Relaxed structures: Ag2F

In Ag2F, every Ag atom was replaced by Li or Na. Each began in the structure of Ag2F, and the atoms and the lattice relaxed within its symmetry.

Ag2F (P-3m1), relaxed in PBE+SOC (SIESTA):
{"group": "P-3m1", "cell": {"a": 3.047, "c": 5.739}, "sites": [["Ag", "2d", "1/3", "2/3", 0.6943], ["F", "1a", 0, 0, 0]]}

Li2F (P-3m1), relaxed in LDA (GPAW):
{"group": "P-3m1", "cell": {"a": 2.814, "c": 4.959}, "sites": [["F", "1a", 0, 0, 0], ["Li", "2d", "1/3", "2/3", 0.7667]]}

Li2F (P-3m1), relaxed in PBE+SOC (SIESTA):
{"group": "P-3m1", "cell": {"a": 2.892, "c": 5.053}, "sites": [["F", "1a", 0, 0, 0], ["Li", "2d", "1/3", "2/3", 0.7658]]}

Na2F (P-3m1), relaxed in PBE (VASP):
{"group": "P-3m1", "cell": {"a": 3.43, "c": 5.941}, "sites": [["F", "1a", 0, 0, 0], ["Na", "2d", "1/3", "2/3", 0.7711]]}

Na2F (P-3m1), relaxed in LDA (GPAW):
{"group": "P-3m1", "cell": {"a": 3.3, "c": 5.734}, "sites": [["F", "1a", 0, 0, 0], ["Na", "2d", "1/3", "2/3", 0.7714]]}

Na2F (P-3m1), relaxed in r2SCAN (VASP):
{"group": "P-3m1", "cell": {"a": 3.35, "c": 5.915}, "sites": [["F", "1a", 0, 0, 0], ["Na", "2d", "1/3", "2/3", 0.7744]]}

Na2F (P-3m1), relaxed in PBE+SOC (SIESTA):
{"group": "P-3m1", "cell": {"a": 3.425, "c": 5.914}, "sites": [["F", "1a", 0, 0, 0], ["Na", "2d", "1/3", "2/3", 0.77]]}

Li2F (P-3m1), held on the lattice of Ag2F, relaxed in LDA (GPAW):
{"group": "P-3m1", "cell": {"a": 2.89, "c": 5.685}, "sites": [["F", "1a", 0, 0, 0], ["Li", "2d", "1/3", "2/3", 0.7833]]}

Li2F (P-3m1), held on the lattice of Ag2F, relaxed in r2SCAN (VASP):
{"group": "P-3m1", "cell": {"a": 2.996, "c": 5.723}, "sites": [["F", "1a", 0, 0, 0], ["Li", "2d", "1/3", "2/3", 0.7861]]}

Li2F (P-3m1), held on the lattice of Ag2F, relaxed in PBE+SOC (SIESTA):
{"group": "P-3m1", "cell": {"a": 3.047, "c": 5.739}, "sites": [["F", "1a", 0, 0, 0], ["Li", "2d", "1/3", "2/3", 0.7825]]}
